Relaxed structures: BaTiO3

Biaxial strain was applied to BaTiO3 in the (100) plane. Positive strain is tensile. The atoms and the rest of the lattice relaxed, so that the only stress is the imposed one.

BaTiO3 (Amm2), -2% biaxial strain in the (100) plane, relaxed in PBEsol (VASP):
{"group": "Amm2", "cell": {"a": 4.015, "b": 5.57, "c": 5.593}, "sites": [["Ba", "2a", 0, 0, 0.9997], ["O", "2a", 0, 0, 0.4928], ["O", "4e", 0.5, 0.2485, 0.7396], ["Ti", "2b", 0.5, 0, 0.5083]]}

BaTiO3 (Amm2), -1% biaxial strain in the (100) plane, relaxed in PBEsol (VASP):
{"group": "Amm2", "cell": {"a": 3.987, "b": 5.627, "c": 5.65}, "sites": [["Ba", "2a", 0, 0, 0.0015], ["O", "2a", 0, 0, 0.4905], ["O", "4e", 0.5, 0.2468, 0.7373], ["Ti", "2b", 0.5, 0, 0.5133]]}

BaTiO3 (Amm2), +1% biaxial strain in the (100) plane, relaxed in PBEsol (VASP):
{"group": "Amm2", "cell": {"a": 3.935, "b": 5.741, "c": 5.764}, "sites": [["Ba", "2a", 0, 0, 0.0054], ["O", "2a", 0, 0, 0.4854], ["O", "4e", 0.5, 0.2427, 0.734], ["Ti", "2b", 0.5, 0, 0.5211]]}

BaTiO3 (Amm2), +2% biaxial strain in the (100) plane, relaxed in PBEsol (VASP):
{"group": "Amm2", "cell": {"a": 3.909, "b": 5.798, "c": 5.821}, "sites": [["Ba", "2a", 0, 0, 0.0075], ["O", "2a", 0, 0, 0.4826], ["O", "4e", 0.5, 0.2405, 0.7327], ["Ti", "2b", 0.5, 0, 0.5244]]}

BaTiO3 (Amm2), +2% biaxial strain in the (100) plane, other dimensions held, relaxed in PBEsol (VASP):
{"group": "Amm2", "cell": {"a": 3.961, "b": 5.798, "c": 5.821}, "sites": [["Ba", "2a", 0, 0, 0.0075], ["O", "2a", 0, 0, 0.4844], ["O", "4e", 0.5, 0.2408, 0.7319], ["Ti", "2b", 0.5, 0, 0.5243]]}
